Relaxed structures: Y5ScN6

In Y5ScN6, every Sc atom was replaced by La or Lu. Each began in the structure of Y5ScN6, and the atoms and the lattice relaxed within its symmetry.

Y5LuN6 (C2/m), relaxed in PBEsol:
{"group": "C2/m", "cell": {"a": 5.918, "b": 10.249, "c": 5.917, "beta": 109.47}, "sites": [["Lu", "2d", 0, 0.5, 0.5], ["N", "4i", 0.2468, 0.5, 0.2522], ["N", "8j", 0.2473, 0.3353, 0.7479], ["Y", "2a", 0, 0, 0], ["Y", "4g", 0, 0.3338, 0], ["Y", "4h", 0, 0.1667, 0.5]]}
